Hexagonal Ti4InSiC2 from first principles

Ti4InSiC2 was modelled from Ti4GaSiC2 (P-6m2) by replacing Ga by In.

How was it computed?
Structure relaxed by r2SCAN in our DFT code. Relaxed separately: PBEsol (our DFT code).

Computing times, on virtual CPUs of a shared Intel Xeon server
Method | k-points | One run
r2SCAN (our DFT code) | 14×14×3 | 75 s on 1 CPU
PBEsol (our DFT code) | 14×14×3 | 35 s on 1 CPU
mBEEF (VASP) | 14×14×3 | not given
rSCAN (GPAW) | 14×14×3 | not given
HSE06 (our DFT code) | 11×11×3 | 1.9 min on 4 CPUs
HISS (our DFT code) | 11×11×3 | 81 s on 4 CPUs
PBEsol+DMFT (w2dynamics) | 16×16×4 | not given
One run is the wall time to compute the 8-atom cell from scratch, at fixed geometry with those k-points, plus any analysis of its bands, orbitals and charges, which differs between methods. DMFT's k-points and times are for primitive cells, which can have fewer atoms, and one run covers its bands and all the iterations of its loop.

The formation energy's elemental references include diamond-cubic C. The resistivity is only the part that phonons cause in a perfect, ordered crystal, by the Boltzmann equation with harmonic phonons and no thermal expansion. In tests, half of 74 compounds measured 1.1 to 2 times r2SCAN's value, or 1.2 to 2.1 times PBEsol's, in part from their defects. A quarter measured more, carbides often several times as much, and a few about a third less than was computed. The mean over directions is the inverse of the mean conductivity, and is near a polycrystal's value.

Where are the atoms?
The crystal is hexagonal (P-6m2). Its primitive cell in POSCAR format:
Ti4InSiC2
1.0
3.0934 0 0
-1.5467 2.679 0
0 0 13.45
C Si Ti In
2 1 4 1
Direct
0.6667 0.3333 0.2627
0.6667 0.3333 0.7373
0.3333 0.6667 0.5
0 0 0.3501
0 0 0.6499
0.3333 0.6667 0.1805
0.3333 0.6667 0.8195
0 0 0

What does the calculation predict?
Method | Formation energy (eV/atom) | Volume per atom (Å³) | Resistivity from phonons at 300 K (mean over directions), in μΩ cm | Bulk modulus (GPa)
r2SCAN | −0.856 | 13.93 | 22.5 | n/a
PBEsol | −0.823 | 13.62 | 20.3 | 156

It has no band gap in r2SCAN, and the states at the Fermi level are mainly Ti d. It has none in HSE06 or HISS either. Dynamical mean-field theory (PBEsol+DMFT in w2dynamics; U = 3.7 eV and J = 0.57 eV on Ti d) describes the paramagnet at 600 K. Such results depend on U and J. The paramagnet is a Fermi liquid. It has a mass enhancement of 1.1 and no large unscreened d moment.

What is known of its stability?
At 0 K, r2SCAN finds no imaginary vibration in a supercell of 400 atoms.